Crystal record: RbLi2CuO2 (I4mm)

RbLi2CuO2 was modelled from KLi2CuO2 (I4mm; itself made from KNa2CuO2 by substitution) by replacing K by Rb.

How was it computed?
Structure relaxed by PBEsol in the program VASP.

Computing times, on virtual CPUs of a shared server
Method | k-points | One run
PBEsol (VASP) | 10×10×10 | 2.1 min on 1 CPU
One run is the wall time to compute the 6-atom cell from scratch, at fixed geometry with those k-points, plus any analysis of its bands, orbitals and charges, which differs between methods.

A machine-learned potential finds that this structure, once disturbed, distorts and gains at least 70 meV per atom.

Where are the atoms?
The crystal is tetragonal, I4mm (No. 107), with a = 3.965 Å, c = 10.412 Å. Its sites are Li 4b (0, 1/2, 0.2275); O 2a (0, 0, 0.8260), 2a (0, 0, 0.1749); Rb 2a (0, 0, 0.4361); Cu 2a (0, 0, 0.0030).

What is known of its stability?
The machine-learned potential MACE-MPA-0 relaxes the crystal into a higher symmetry, or very nearly so.

What does the calculation predict?
Property | PBEsol
Band gap (eV) | 2.39
Formation energy (eV/atom) | −1.288
Volume per atom (Å³) | 13.64
Harmonic-mean electron mass (m_e) | 0.711

In PBEsol the gap is indirect; the valence edge is mainly Cu d and O p.